Computed properties of TiV5W6 (Immm)

The starting structure is a calculated one from the Alexandria database (agm006067573).

Our DFT code relaxed the cell in r2SCAN, with our DFT code's soft PAW datasets, plane waves to 500 eV, Gaussian smearing of 0.1 eV. That geometry also served for the hybrid HSE06 (our DFT code). A copy was also relaxed with PBEsol (our DFT code) and the machine-learned potential PET-OMAD-S.

Computing times, on virtual CPUs of a shared AMD EPYC server
Method | k-points | One run
r2SCAN (our DFT code) | 8×8×8 | 1.7 min on 2 CPUs
PBEsol (our DFT code) | 8×8×8 | 1.9 min on 1 CPU
r2SCAN+SOC (our DFT code) | 8×8×8 | 2.5 min on 4 CPUs
rMS-RPBEl (VASP) | 8×8×8 | not given
HSE06 (our DFT code) | 8×8×8 | 1.8 min on 16 CPUs
PET-OMAD-S | n/a | under 1 s on 1 CPU
One run is the wall time to compute the 12-atom cell from scratch, at fixed geometry with those k-points, plus any analysis of its bands, orbitals and charges, which differs between methods.

HSE06 tends to make a metal's bands too wide and its moments too large, so a GGA is often nearer to measurement. The density of states is a broadened average over interpolated bands, and can be 20% or more from the value at the Fermi level itself.

Formation energy (eV/atom): r2SCAN gives −0.041, PBEsol gives −0.053, PET-OMAD-S gives −0.056
Volume per atom (Å³): r2SCAN gives 14.64, PBEsol gives 14.37, PET-OMAD-S gives 14.40
Bulk modulus (GPa): PBEsol gives 251, PET-OMAD-S gives 226
Density of states within 0.4 eV of E_F (states/eV per atom): r2SCAN gives 0.96, HSE06 gives 0.80, PBEsol gives 0.96
Shear modulus (GPa): PBEsol gives 62, PET-OMAD-S gives 51
Debye temperature from elasticity (K): PBEsol gives 297, PET-OMAD-S gives 269
Highest phonon at Γ (cm⁻¹): PBEsol gives 311, PET-OMAD-S gives 297

It has no band gap in r2SCAN, and the states at the Fermi level are mainly W d and V d. It has none in HSE06 either.

At 0 K, PBEsol finds no imaginary vibration at the zone centre.

data_TiV5W6
_symmetry_space_group_name_H-M 'Immm'
_symmetry_Int_Tables_number 71
_cell_length_a 4.35
_cell_length_b 6.165
_cell_length_c 13.101
_cell_angle_alpha 90
_cell_angle_beta 90
_cell_angle_gamma 90
loop_
_atom_site_label
_atom_site_fract_x
_atom_site_fract_y
_atom_site_fract_z
Ti1 0 0 0
V1 0 0.5 0
V2 0 0 0.3328
V3 0.5 0 0.1657
W1 0 0.2443 0.5
W2 0 0.2528 0.1689